Relaxed structures: NiCu2

In NiCu2, a fraction x of the Ni atoms was replaced by Co. Every composition used one cell of 12 atoms with 4 of these sites, and the atoms and the lattice relaxed.

NiCu2 (P-3m1), relaxed in HISS:
{"group": "P-3m1", "cell": {"a": 2.515, "c": 6.17}, "sites": [["Cu", "2d", "1/3", "2/3", 0.6711], ["Ni", "1a", 0, 0, 0]]}

CoNi3Cu8 (P-3m1), spin-polarized, relaxed in PBEsol:
{"group": "P-3m1", "cell": {"a": 4.966, "c": 6.156}, "sites": [["Co", "1a", 0, 0, 0], ["Cu", "2d", "1/3", "2/3", 0.6692], ["Cu", "6i", 0.1669, 0.3338, 0.3312], ["Ni", "3e", 0, 0.5, 0]]}

CoNiCu4 (P2/m), spin-polarized, relaxed in r2SCAN:
{"group": "P2/m", "cell": {"a": 4.325, "b": 2.487, "c": 6.241, "beta": 90.19}, "sites": [["Co", "1a", 0, 0, 0], ["Cu", "2m", 0.3358, 0, 0.6688], ["Cu", "2n", 0.166, 0.5, 0.3334], ["Ni", "1e", 0.5, 0.5, 0]]}

CoNiCu4 (P2/m), spin-polarized, relaxed in PBEsol:
{"group": "P2/m", "cell": {"a": 4.311, "b": 2.472, "c": 6.175, "beta": 90.4}, "sites": [["Co", "1a", 0, 0, 0], ["Cu", "2m", 0.3332, 0, 0.331], ["Cu", "2n", 0.1677, 0.5, 0.6684], ["Ni", "1e", 0.5, 0.5, 0]]}

CoNiCu4 (P2/m), spin-polarized, relaxed in HSE06 (doubtful):
{"group": "P2/m", "cell": {"a": 4.463, "b": 2.555, "c": 6.332, "beta": 90.73}, "sites": [["Co", "1a", 0, 0, 0], ["Cu", "2m", 0.3385, 0, 0.6682], ["Cu", "2n", 0.1623, 0.5, 0.3346], ["Ni", "1e", 0.5, 0.5, 0]]}

Co3NiCu8 (P-3m1), spin-polarized, relaxed in PBEsol:
{"group": "P-3m1", "cell": {"a": 4.956, "c": 6.191}, "sites": [["Co", "3e", 0, 0.5, 0], ["Cu", "2d", "1/3", "2/3", 0.6675], ["Cu", "6i", 0.1664, 0.3328, 0.3311], ["Ni", "1a", 0, 0, 0]]}

CoCu2 (P-3m1), spin-polarized, relaxed in HSE06:
{"group": "P-3m1", "cell": {"a": 2.541, "c": 6.422}, "sites": [["Co", "1a", 0, 0, 0], ["Cu", "2d", "1/3", "2/3", 0.6664]]}

CoCu2 (P-3m1), spin-polarized, relaxed in HISS:
{"group": "P-3m1", "cell": {"a": 2.617, "c": 6.263}, "sites": [["Co", "1a", 0, 0, 0], ["Cu", "2d", "1/3", "2/3", 0.6651]]}
